Relaxed structures: BaNi2Ge

Films of BaNi2Ge with (11-20) faces were cut to different thicknesses. Each has the bulk's composition, and bare surfaces. Indices refer to the conventional cell of the ordered crystal (R-3m). The in-plane lattice was held at the bulk's, and all atoms relaxed.

BaNi2Ge (R-3m), relaxed in r2SCAN+rVV10:
{"group": "R-3m", "cell": {"a": 4.112, "c": 16.51}, "sites": [["Ba", "3a", 0, 0, 0], ["Ge", "3b", 0, 0, 0.5], ["Ni", "6c", 0, 0, 0.1869]]}

The (11-20) surface of BaNi2Ge (R-3m), 4.1 Å film, relaxed in r2SCAN:
8
Lattice="6.0343 0.0216 0 -2.8481 6.5592 0 0 0 15.0519" pbc="T T F"
Ba -1.424 3.28 6.232
Ni 1.797 2.093 6.537
Ni 1.389 4.488 6.537
Ge 3.017 0.011 6.572
Ni 2.813 1.208 8.515
Ge 1.593 3.29 8.48
Ni 0.373 5.373 8.515
Ba 0 0 8.82

The (11-20) surface of BaNi2Ge (R-3m), 4.1 Å film, relaxed in PBEsol:
8
Lattice="5.9487 0 0 -2.8311 6.5198 0 0 0 15.0519" pbc="T T F"
Ba -1.416 3.26 6.283
Ni 1.754 2.066 6.536
Ni 1.364 4.453 6.536
Ge 2.974 0 6.562
Ni 2.779 1.193 8.516
Ge 1.559 3.26 8.489
Ni 0.339 5.326 8.516
Ba 0 0 8.769

The (11-20) surface of BaNi2Ge (R-3m), 4.1 Å film, relaxed in r2SCAN+rVV10:
8
Lattice="5.9931 0.0137 0 -2.8372 6.5339 0 0 0 15.0519" pbc="T T F"
Ba -1.419 3.267 6.234
Ni 1.773 2.078 6.538
Ni 1.383 4.47 6.538
Ge 2.997 0.007 6.569
Ni 2.802 1.203 8.513
Ge 1.578 3.274 8.483
Ni 0.354 5.345 8.513
Ba 0 0 8.818

The (11-20) surface of BaNi2Ge (R-3m), 8.2 Å film, relaxed in r2SCAN:
16
Lattice="6.0343 0.0216 0 -2.8481 6.5592 0 0 0 19.1557" pbc="T T F"
Ba -1.424 3.28 5.918
Ge 3.017 0.011 6.542
Ni 1.938 2.122 6.595
Ni 1.248 4.459 6.595
Ba 0 0 8.386
Ni 2.915 1.25 8.59
Ge 1.593 3.29 8.578
Ni 0.271 5.33 8.59
Ge 3.017 0.011 10.577
Ni 1.695 2.051 10.566
Ni 1.491 4.53 10.566
Ba -1.424 3.28 10.769
Ni 2.672 1.179 12.56
Ge 1.593 3.29 12.613
Ni 0.514 5.401 12.56
Ba 0 0 13.238

The (11-20) surface of BaNi2Ge (R-3m), 8.2 Å film, relaxed in PBEsol:
16
Lattice="5.9487 0 0 -2.8311 6.5198 0 0 0 19.1557" pbc="T T F"
Ba -1.416 3.26 6.02
Ge 2.974 0 6.55
Ni 1.883 2.089 6.6
Ni 1.235 4.43 6.6
Ba 0 0 8.402
Ni 2.887 1.239 8.593
Ge 1.559 3.26 8.581
Ni 0.23 5.28 8.593
Ge 2.974 0 10.574
Ni 1.646 2.02 10.563
Ni 1.472 4.499 10.563
Ba -1.416 3.26 10.753
Ni 2.651 1.17 12.556
Ge 1.559 3.26 12.606
Ni 0.467 5.349 12.556
Ba 0 0 13.136

The (11-20) surface of BaNi2Ge (R-3m), 8.2 Å film, relaxed in r2SCAN+rVV10:
16
Lattice="5.9931 0.0137 0 -2.8372 6.5339 0 0 0 19.1557" pbc="T T F"
Ba -1.419 3.267 5.936
Ge 2.997 0.007 6.544
Ni 1.911 2.106 6.601
Ni 1.245 4.442 6.601
Ba 0 0 8.398
Ni 2.901 1.245 8.59
Ge 1.578 3.274 8.582
Ni 0.255 5.303 8.59
Ge 2.997 0.007 10.574
Ni 1.674 2.036 10.565
Ni 1.482 4.512 10.565
Ba -1.419 3.267 10.758
Ni 2.663 1.175 12.555
Ge 1.578 3.274 12.611
Ni 0.493 5.373 12.555
Ba 0 0 13.219
